Relaxed structures: LuBiO3

In LuBiO3, a fraction x of the Bi atoms was replaced by Sb. Every composition used one cell of 10 atoms with 2 of these sites, and the atoms and the lattice relaxed.

LuBiO3 (R3c), relaxed in rVV10 (VASP):
{"group": "R3c", "cell": {"a": 5.966, "c": 15.078}, "sites": [["Bi", "6a", 0, 0, 0.2167], ["Lu", "6a", 0, 0, 0.4991], ["O", "18b", 0.0326, 0.4069, 0.2711]]}

Lu2BiSbO6 (R3), relaxed in rVV10 (VASP):
{"group": "R3", "cell": {"a": 6.02, "c": 15.023}, "sites": [["Bi", "3a", 0, 0, 0.2886], ["Lu", "3a", 0, 0, 0.0052], ["Lu", "3a", 0, 0, 0.5007], ["O", "9b", 0.0934, 0.3693, 0.0604], ["O", "9b", 0.0954, 0.7171, 0.5566], ["Sb", "3a", 0, 0, 0.7964]]}

LuSbO3 (R3m), relaxed in r2SCAN (our DFT code):
{"group": "R3m", "cell": {"a": 6.099, "c": 7.807}, "sites": [["Lu", "3a", 0, 0, 0.0008], ["O", "9b", 0.0396, 0.5198, 0.4418], ["Sb", "3a", 0, 0, 0.6155]]}

LuSbO3 (R3m), relaxed in rVV10 (VASP):
{"group": "R3m", "cell": {"a": 6.162, "c": 7.866}, "sites": [["Lu", "3a", 0, 0, 0.001], ["O", "9b", 0.0391, 0.5196, 0.4431], ["Sb", "3a", 0, 0, 0.6116]]}
